Crystal record: Ta2NbWCo8 (P-4m2)

The starting structure is that of TaCo2 (Fd-3m), with 1/4 of the Ta replaced by W and 1/4 of the Ta replaced by Nb in one ordered arrangement.

Method
VASP relaxed the cell in r2SCAN, with PBE PAW potentials (Co, Nb_sv, Ta_pv, W_sv), a 450 eV cutoff, Gaussian smearing of 0.1 eV. A copy was also relaxed with PBEsol (GPAW) and the machine-learned potential SevenNet-0.

Computing times, on virtual CPUs of a shared Intel Xeon server
Method | k-points | One run
r2SCAN (VASP) | 7×7×5 | not given
PBEsol (GPAW) | 7×7×5 | 1.8 min on 6 CPUs
MS2 (VASP) | 7×7×5 | not given
HSE06 (VASP) | 8×8×6 | not given
SevenNet-0 | n/a | under 1 s on 1 CPU
One run is the wall time to compute the 12-atom cell from scratch, at fixed geometry with those k-points, plus any analysis of its bands, orbitals and charges, which differs between methods. HSE06 (VASP) takes its exact exchange from every second k-point along each axis.

The properties listed below are for a state with no moment on Co. Optical values are for the mean permittivity over polarisations, from direct transitions, broadened by 0.1 eV or more, and lack excitons, local fields and phonons. They have a k-mesh of their own (10×10×8), which can leave them a few per cent off. Free electrons have Gaussian fillings of 0.2 eV here, and an assumed damping of 0.1 eV. In tests on known metals, the reflectance of orange or red light was typically 5 points off, but up to 30 in coloured ones such as copper and gold. In tests on known crystals, the index and extinction at 193 nm were typically 0.1 off, and at times 0.6. A review of the runs doubts the formation energy from r2SCAN (VASP) and HSE06 (VASP), as a missing or small moment may come from starting with too little spin, or none.

Structure
The crystal is tetragonal (P-4m2). Its primitive cell in fractional coordinates:
a, b, c = 4.694, 4.694, 6.645 Å; α, β, γ = 90°, 90°, 90°
Co 0.5 0.2477 0.3758
Co 0.2472 0 0.1262
Co 0.7528 0 0.1262
Co 0.5 0.7523 0.3758
Co 0 0.7528 0.8738
Co 0.7523 0.5 0.6242
Co 0.2477 0.5 0.6242
Co 0 0.2472 0.8738
Nb 0.5 0.5 0
Ta 0.5 0 0.7416
Ta 0 0.5 0.2584
W 0 0 0.5

Stability
At 0 K, SevenNet-0 finds no imaginary vibration in a supercell of 48 atoms. In r2SCAN it is unstable against its elements.

Properties
Property | r2SCAN | PBEsol | SevenNet-0
Formation energy (eV/atom) | 0.022 | −0.183 | −0.196
Volume per atom (Å³) | 12.20 | 12.12 | 12.60
Reflectance at 589 nm (%) | 62.8 | 55.9 | n/a
Refractive index at 589 nm | 2.65 | 2.64 | n/a
Extinction coefficient at 193 nm | 2.43 | 2.25 | n/a

It has no band gap in r2SCAN, and the states at the Fermi level are mainly Co d. It has none in HSE06 either. In VASP, PBEsol gives a reflectance at 589 nm of 61.8% (while in GPAW it gives 55.9%) and an extinction coefficient at 193 nm of 2.52 (while in GPAW it gives 2.25).